Relaxed structures: TaN

In TaN, every N atom was replaced by C, P or As. Each began in the structure of TaN, and the atoms and the lattice relaxed within its symmetry.

TaN (P-62m), relaxed in SG4 (VASP):
{"group": "P-62m", "cell": {"a": 5.178, "c": 2.899}, "sites": [["N", "3f", 0, 0.3939, 0], ["Ta", "1a", 0, 0, 0], ["Ta", "2d", "1/3", "2/3", 0.5]]}

TaN (P-62m), relaxed in optB86b-vdW (VASP):
{"group": "P-62m", "cell": {"a": 5.21, "c": 2.914}, "sites": [["N", "3f", 0, 0.3931, 0], ["Ta", "1a", 0, 0, 0], ["Ta", "2d", "1/3", "2/3", 0.5]]}

TaN (P-62m), relaxed in r2SCAN+D3(BJ) (our DFT code):
{"group": "P-62m", "cell": {"a": 5.184, "c": 2.901}, "sites": [["N", "3f", 0, 0.3927, 0], ["Ta", "1a", 0, 0, 0], ["Ta", "2d", "1/3", "2/3", 0.5]]}

TaN (P-62m), relaxed in HSEsol (our DFT code):
{"group": "P-62m", "cell": {"a": 5.157, "c": 2.884}, "sites": [["N", "3f", 0, 0.3935, 0], ["Ta", "1a", 0, 0, 0], ["Ta", "2d", "1/3", "2/3", 0.5]]}

TaN (P-62m), relaxed in optB88-vdW (CP2K):
{"group": "P-62m", "cell": {"a": 5.209, "c": 2.914}, "sites": [["N", "3f", 0, 0.3925, 0], ["Ta", "1a", 0, 0, 0], ["Ta", "2d", "1/3", "2/3", 0.5]]}

TaC (P-62m), relaxed in optB86b-vdW (VASP):
{"group": "P-62m", "cell": {"a": 5.284, "c": 3.008}, "sites": [["C", "3f", 0, 0.4068, 0], ["Ta", "1a", 0, 0, 0], ["Ta", "2d", "1/3", "2/3", 0.5]]}

TaC (P-62m), relaxed in r2SCAN+D3(BJ) (our DFT code):
{"group": "P-62m", "cell": {"a": 5.269, "c": 2.993}, "sites": [["C", "3f", 0, 0.4061, 0], ["Ta", "1a", 0, 0, 0], ["Ta", "2d", "1/3", "2/3", 0.5]]}

TaC (P-62m), relaxed in HSE06 (our DFT code):
{"group": "P-62m", "cell": {"a": 5.268, "c": 2.999}, "sites": [["C", "3f", 0, 0.4083, 0], ["Ta", "1a", 0, 0, 0], ["Ta", "2d", "1/3", "2/3", 0.5]]}

TaP (P-62m), unstable to distortion according to a learned potential, relaxed in optB86b-vdW (VASP):
{"group": "P-62m", "cell": {"a": 6.195, "c": 3.23}, "sites": [["P", "3f", 0, 0.3863, 0], ["Ta", "1a", 0, 0, 0], ["Ta", "2d", "1/3", "2/3", 0.5]]}

TaP (P-62m), unstable to distortion according to a learned potential, relaxed in r2SCAN+D3(BJ) (our DFT code):
{"group": "P-62m", "cell": {"a": 6.16, "c": 3.216}, "sites": [["P", "3f", 0, 0.3862, 0], ["Ta", "1a", 0, 0, 0], ["Ta", "2d", "1/3", "2/3", 0.5]]}

TaP (P-62m), unstable to distortion according to a learned potential, relaxed in HSE06 (our DFT code):
{"group": "P-62m", "cell": {"a": 6.166, "c": 3.224}, "sites": [["P", "3f", 0, 0.3866, 0], ["Ta", "1a", 0, 0, 0], ["Ta", "2d", "1/3", "2/3", 0.5]]}

TaAs (P-62m), unstable to distortion according to a learned potential, relaxed in SG4 (VASP):
{"group": "P-62m", "cell": {"a": 6.425, "c": 3.279}, "sites": [["As", "3f", 0, 0.3853, 0], ["Ta", "1a", 0, 0, 0], ["Ta", "2d", "1/3", "2/3", 0.5]]}

TaAs (P-62m), unstable to distortion according to a learned potential, relaxed in optB86b-vdW (VASP):
{"group": "P-62m", "cell": {"a": 6.486, "c": 3.299}, "sites": [["As", "3f", 0, 0.3841, 0], ["Ta", "1a", 0, 0, 0], ["Ta", "2d", "1/3", "2/3", 0.5]]}

TaAs (P-62m), unstable to distortion according to a learned potential, relaxed in r2SCAN+D3(BJ) (our DFT code):
{"group": "P-62m", "cell": {"a": 6.433, "c": 3.285}, "sites": [["As", "3f", 0, 0.3841, 0], ["Ta", "1a", 0, 0, 0], ["Ta", "2d", "1/3", "2/3", 0.5]]}

TaAs (P-62m), unstable to distortion according to a learned potential, relaxed in HSEsol (our DFT code):
{"group": "P-62m", "cell": {"a": 6.39, "c": 3.276}, "sites": [["As", "3f", 0, 0.3853, 0], ["Ta", "1a", 0, 0, 0], ["Ta", "2d", "1/3", "2/3", 0.5]]}

TaAs (P-62m), unstable to distortion according to a learned potential, relaxed in HSE06 (our DFT code):
{"group": "P-62m", "cell": {"a": 6.435, "c": 3.299}, "sites": [["As", "3f", 0, 0.3849, 0], ["Ta", "1a", 0, 0, 0], ["Ta", "2d", "1/3", "2/3", 0.5]]}

TaAs (P-62m), unstable to distortion according to a learned potential, relaxed in optB88-vdW (CP2K):
{"group": "P-62m", "cell": {"a": 6.533, "c": 3.319}, "sites": [["As", "3f", 0, 0.3832, 0], ["Ta", "1a", 0, 0, 0], ["Ta", "2d", "1/3", "2/3", 0.5]]}

TaC (P-62m), held on the lattice of TaN, relaxed in optB86b-vdW (VASP):
{"group": "P-62m", "cell": {"a": 5.21, "c": 2.914}, "sites": [["C", "3f", 0, 0.4059, 0], ["Ta", "1a", 0, 0, 0], ["Ta", "2d", "1/3", "2/3", 0.5]]}

TaC (P-62m), held on the lattice of TaN, relaxed in r2SCAN+D3(BJ) (our DFT code):
{"group": "P-62m", "cell": {"a": 5.184, "c": 2.901}, "sites": [["C", "3f", 0, 0.4064, 0], ["Ta", "1a", 0, 0, 0], ["Ta", "2d", "1/3", "2/3", 0.5]]}

TaC (P-62m), held on the lattice of TaN, relaxed in HSE06 (our DFT code):
{"group": "P-62m", "cell": {"a": 5.185, "c": 2.9}, "sites": [["C", "3f", 0, 0.4093, 0], ["Ta", "1a", 0, 0, 0], ["Ta", "2d", "1/3", "2/3", 0.5]]}
